Relaxed structures: PtCu4

The outermost plane of Cu on both faces of a (001) film of PtCu4 was replaced by Fe, Co or Ag. The film has 20 atoms in its cell. They relaxed, at the in-plane lattice that an earlier step gave it.

A (001) film of PtCu4, about 7 Å thick, relaxed in PBEsol:
20
Lattice="5.7478 0 0 0 5.7478 0 0 0 18.5336" pbc="T T F"
Pt 2.874 2.874 6.513
Cu 1.761 0.575 6.573
Cu 5.173 1.761 6.573
Cu 0.575 3.987 6.573
Cu 3.987 5.173 6.573
Pt 0 0 8.302
Cu 3.431 1.142 8.351
Cu 1.142 2.317 8.351
Cu 4.606 3.431 8.351
Cu 2.317 4.606 8.351
Cu 1.732 0.557 10.183
Cu 5.191 1.732 10.183
Pt 2.874 2.874 10.231
Cu 0.557 4.016 10.183
Cu 4.016 5.191 10.183
Pt 0 0 12.021
Cu 3.449 1.113 11.961
Cu 1.113 2.299 11.961
Cu 4.635 3.449 11.961
Cu 2.299 4.635 11.961

A (001) film of PtCu4, about 7 Å thick, relaxed in r2SCAN:
20
Lattice="5.7478 0 0 0 5.7478 0 0 0 18.5336" pbc="T T F"
Cu 1.761 0.574 6.547
Cu 5.174 1.761 6.547
Pt 2.874 2.874 6.48
Cu 0.574 3.987 6.547
Cu 3.987 5.174 6.547
Pt 0 0 8.29
Cu 3.426 1.143 8.341
Cu 1.143 2.322 8.341
Cu 4.605 3.426 8.341
Cu 2.322 4.605 8.341
Cu 1.731 0.552 10.193
Cu 5.195 1.731 10.193
Pt 2.874 2.874 10.244
Cu 0.552 4.017 10.193
Cu 4.017 5.195 10.193
Cu 3.447 1.113 11.987
Cu 1.113 2.3 11.987
Cu 4.635 3.447 11.987
Cu 2.3 4.635 11.987
Pt 0 0 12.053

A (001) film of PtCu4, about 7 Å thick, with Fe for the outermost Cu, spin-polarized, relaxed in PBEsol:
20
Lattice="5.7478 0 0 0 5.7478 0 0 0 18.5078" pbc="T T F"
Fe 1.759 0.574 6.494
Fe 5.173 1.759 6.494
Pt 2.874 2.874 6.48
Fe 0.574 3.989 6.494
Fe 3.989 5.173 6.494
Pt 0 0 8.247
Cu 3.425 1.145 8.339
Cu 1.145 2.323 8.339
Cu 4.603 3.425 8.339
Cu 2.323 4.603 8.339
Cu 1.729 0.551 10.169
Cu 5.196 1.729 10.169
Cu 0.551 4.018 10.169
Cu 4.018 5.196 10.169
Pt 2.874 2.874 10.261
Pt 0 0 12.028
Fe 3.448 1.115 12.014
Fe 1.115 2.3 12.014
Fe 4.633 3.448 12.014
Fe 2.3 4.633 12.014

A (001) film of PtCu4, about 7 Å thick, with Fe for the outermost Cu, spin-polarized, relaxed in r2SCAN:
20
Lattice="5.7478 0 0 0 5.7478 0 0 0 18.5078" pbc="T T F"
Fe 1.742 0.595 6.417
Fe 5.153 1.742 6.417
Fe 0.595 4.006 6.417
Fe 4.006 5.153 6.417
Pt 2.874 2.874 6.452
Pt 0 0 8.242
Cu 3.415 1.14 8.335
Cu 1.14 2.333 8.335
Cu 4.608 3.415 8.335
Cu 2.333 4.608 8.335
Cu 1.734 0.541 10.173
Cu 5.207 1.734 10.173
Cu 0.541 4.014 10.173
Cu 4.014 5.207 10.173
Pt 2.874 2.874 10.266
Pt 0 0 12.056
Fe 3.469 1.132 12.091
Fe 1.132 2.279 12.091
Fe 4.616 3.469 12.091
Fe 2.279 4.616 12.091

A (001) film of PtCu4, about 7 Å thick, with Co for the outermost Cu, spin-polarized, relaxed in PBEsol:
20
Lattice="5.7478 0 0 0 5.7478 0 0 0 18.5078" pbc="T T F"
Pt 2.874 2.874 6.5
Co 1.856 0.553 6.575
Co 5.194 1.856 6.575
Co 0.553 3.892 6.575
Co 3.892 5.194 6.575
Pt 0 0 8.15
Cu 3.444 1.162 8.369
Cu 1.162 2.303 8.369
Cu 4.586 3.444 8.369
Cu 2.303 4.586 8.369
Cu 1.712 0.57 10.139
Cu 5.177 1.712 10.139
Cu 0.57 4.036 10.139
Cu 4.036 5.177 10.139
Pt 2.874 2.874 10.358
Co 3.427 1.018 11.933
Co 1.018 2.321 11.933
Co 4.73 3.427 11.933
Co 2.321 4.73 11.933
Pt 0 0 12.008

A (001) film of PtCu4, about 7 Å thick, with Co for the outermost Cu, spin-polarized, relaxed in r2SCAN:
20
Lattice="5.7478 0 0 0 5.7478 0 0 0 18.5078" pbc="T T F"
Pt 2.874 2.874 6.428
Co 1.778 0.559 6.488
Co 5.188 1.778 6.488
Co 0.559 3.97 6.488
Co 3.97 5.188 6.488
Pt 0 0 8.211
Cu 3.419 1.157 8.341
Cu 1.157 2.329 8.341
Cu 4.591 3.419 8.341
Cu 2.329 4.591 8.341
Cu 1.717 0.545 10.166
Cu 5.203 1.717 10.166
Cu 0.545 4.031 10.166
Cu 4.031 5.203 10.166
Pt 2.874 2.874 10.297
Co 3.433 1.096 12.02
Co 1.096 2.314 12.02
Co 4.652 3.433 12.02
Co 2.314 4.652 12.02
Pt 0 0 12.08

A (001) film of PtCu4, about 7 Å thick, with Ag for the outermost Cu, relaxed in PBEsol:
20
Lattice="5.7478 0 0 0 5.7478 0 0 0 18.5078" pbc="T T F"
Ag 1.734 0.605 6.187
Ag 5.143 1.734 6.187
Ag 0.605 4.014 6.187
Ag 4.014 5.143 6.187
Pt 2.874 2.874 6.581
Pt 0 0 8.301
Cu 3.433 1.125 8.347
Cu 1.125 2.315 8.347
Cu 4.622 3.433 8.347
Cu 2.315 4.622 8.347
Cu 1.749 0.559 10.161
Cu 5.189 1.749 10.161
Pt 2.874 2.874 10.206
Cu 0.559 3.999 10.161
Cu 3.999 5.189 10.161
Pt 0 0 11.927
Ag 3.479 1.14 12.32
Ag 1.14 2.269 12.32
Ag 4.608 3.479 12.32
Ag 2.269 4.608 12.32

A (001) film of PtCu4, about 7 Å thick, with Ag for the outermost Cu, relaxed in r2SCAN:
20
Lattice="5.7478 0 0 0 5.7478 0 0 0 18.5078" pbc="T T F"
Ag 1.734 0.615 6.098
Ag 5.132 1.734 6.098
Ag 0.615 4.013 6.098
Ag 4.013 5.132 6.098
Pt 2.874 2.874 6.589
Pt 0 0 8.263
Cu 3.433 1.126 8.35
Cu 1.126 2.314 8.35
Cu 4.622 3.433 8.35
Cu 2.314 4.622 8.35
Cu 1.748 0.56 10.158
Cu 5.188 1.748 10.158
Pt 2.874 2.874 10.245
Cu 0.56 4 10.158
Cu 4 5.188 10.158
Pt 0 0 11.919
Ag 3.489 1.14 12.41
Ag 1.14 2.258 12.41
Ag 4.608 3.489 12.41
Ag 2.258 4.608 12.41
